Magnetic moments of Eu4PdGa12 (Im-3m)

The starting structure is that of Er4PdGa12 (Im-3m), with Er replaced by Eu.

VASP relaxed the atoms and the lattice in PBE+U, with PBE PAW potentials (Ga_d, Pd, Eu), a 520 eV cutoff, Gaussian smearing of 0.1 eV, U = 6 eV on Eu f and 4×4×4 k-points along the computed cell's own vectors. The spins are collinear and spin–orbit coupling is left out, so no moment has an orbital part. An atom's moment is the part within a sphere round it, so the atoms' moments needn't add up to the cell's. In a test, a search of spin orders like the one below ended with antiparallel spins for three in four known antiferromagnets, and with parallel ones for seven in eight ferromagnets.

Computing times, on virtual CPUs of a shared Intel Xeon server
Method | k-points | Work | Runs | Total CPU time
PBE+U (VASP) | 4×4×4 | 1 cell of 17 atoms, relaxed | 6 | 17 h
A total includes any relaxation, mostly from another method's geometry, and further runs for band edges, spin states, other properties or references, whose cells and meshes can differ.

The PBE+U formation energy is against the pure elements, each relaxed by the same method, and has no fitted corrections. In a test on known compounds, such values lay typically 0.05 eV per atom from measured enthalpies, and over 0.18 in one case of ten. It doesn't show whether the crystal is stable against other compounds.

The crystal is cubic (Im-3m). Its 17-atom cell in POSCAR format:
Eu4PdGa12
1.0
-4.4598 4.4598 4.4598
4.4598 -4.4598 4.4598
4.4598 4.4598 -4.4598
Ga Pd Eu
12 1 4
Direct
0.75 0.25 0.5
0.75 0.5 0.25
0.5 0.25 0.75
0.25 0.5 0.75
0.25 0.75 0.5
0.5 0.75 0.25
0.7053 0.7053 0
0.2947 0 0.2947
0 0.2947 0.2947
0.2947 0.2947 0
0.7053 0 0.7053
0 0.7053 0.7053
0 0 0
0 0 0.5
0 0.5 0
0.5 0 0
0.5 0.5 0.5

Spin moments in μB, in the same order of atoms:
PBE+U: 0.00 0.00 0.00 0.00 0.00 0.00 0.00 0.00 0.00 0.00 0.00 0.00 0.00 6.69 6.69 −6.69 −6.69

Net spin moment of the 17-atom cell: PBE+U gives 0.00 μB
Formation energy: PBE+U gives −0.429 eV/atom
Volume: PBE+U gives 20.87 Å³ per atom

In PBE+U the state given has antiparallel spins that cancel, and no gap or one of under 0.1 eV. Its spins started with sizes of 7 μB on Eu. The crystal was first relaxed from a start with parallel spins, and two other patterns of signs were then tried at that geometry. The lower lay 12 meV per atom of Eu below the first state, so it was relaxed in its turn and is the one given. The first had parallel spins, with a net moment of 28.29 μB for this cell. An order that wasn't tried may lie lower. The relaxation kept the symmetry of the atoms and their starting spins. Any distortions of under 0.02 Å were then averaged out.